CsLaAu4O8 (I-4)

CsLaAu4O8 was modelled from RbLaAu4O8 (I-4; itself made from BaAu2O4 by substitution) by replacing Rb by Cs.

Structure relaxed by PBEsol in the program VASP. Also run on that structure: the hybrid HSE06@PBE (GPAW). Relaxed separately: the machine-learned potential MACE-MPA-0+D3(BJ).

Computing times, on virtual CPUs of a shared server
Method | k-points | One run
PBEsol (VASP) | 5×5×5 | not given
SCAN (VASP) | 5×5×5 | not given
HSE06@PBE (GPAW) | 3×3×3 | 5.7 min on 6 CPUs
MACE-MPA-0+D3(BJ) | n/a | under 1 s on 1 CPU
One run is the wall time to compute the 14-atom cell from scratch, at fixed geometry with those k-points, plus any analysis of its bands, orbitals and charges, which differs between methods.

In PBEsol, the conduction edge lies off the points of symmetry and was only roughly located, which at times puts the electron mass 10% or more off.

The crystal is tetragonal (I-4). Its primitive cell in extended XYZ format, in Å:
14
Lattice="3.192 -3.192 -5.0925 -3.192 3.192 -5.0925 3.192 3.192 5.0925" pbc="T T T"
O 1.645 4.399 -2.957
O 3.918 1.414 -0.528
O -0.726 1.778 -5.62
O -1.645 1.985 -2.957
O 1.414 2.466 0.528
O -1.207 4.837 -2.136
O 1.778 0.726 -4.565
O 1.207 1.547 -2.136
Cs 0 0 0
La 3.192 0 -2.546
Au 0.129 1.566 -3.816
Au 1.566 -0.129 -6.369
Au 3.063 1.626 1.276
Au 1.626 3.321 -1.276

Cs has 8 O at 2.89 to 2.90 Å; La has 8 O at 2.55 to 2.57 Å; Au has 4 O at 2.00 to 2.01 Å.

At 0 K, MACE-MPA-0+D3(BJ) finds no imaginary vibration at the zone centre.

Property | Method and value
Band gap (eV) | PBEsol gives 1.29, HSE06@PBE gives 2.94
Formation energy (eV/atom) | PBEsol gives −1.046, MACE-MPA-0+D3(BJ) gives −1.085
Volume per atom (Å³) | PBEsol gives 14.82, MACE-MPA-0+D3(BJ) gives 15.16
Bulk modulus (GPa) | MACE-MPA-0+D3(BJ) gives 100
Harmonic-mean electron mass (m_e) | PBEsol gives 1.435

In PBEsol the gap is indirect; the valence edge is mainly O p and Au d; the conduction edge is mainly Au d and O p.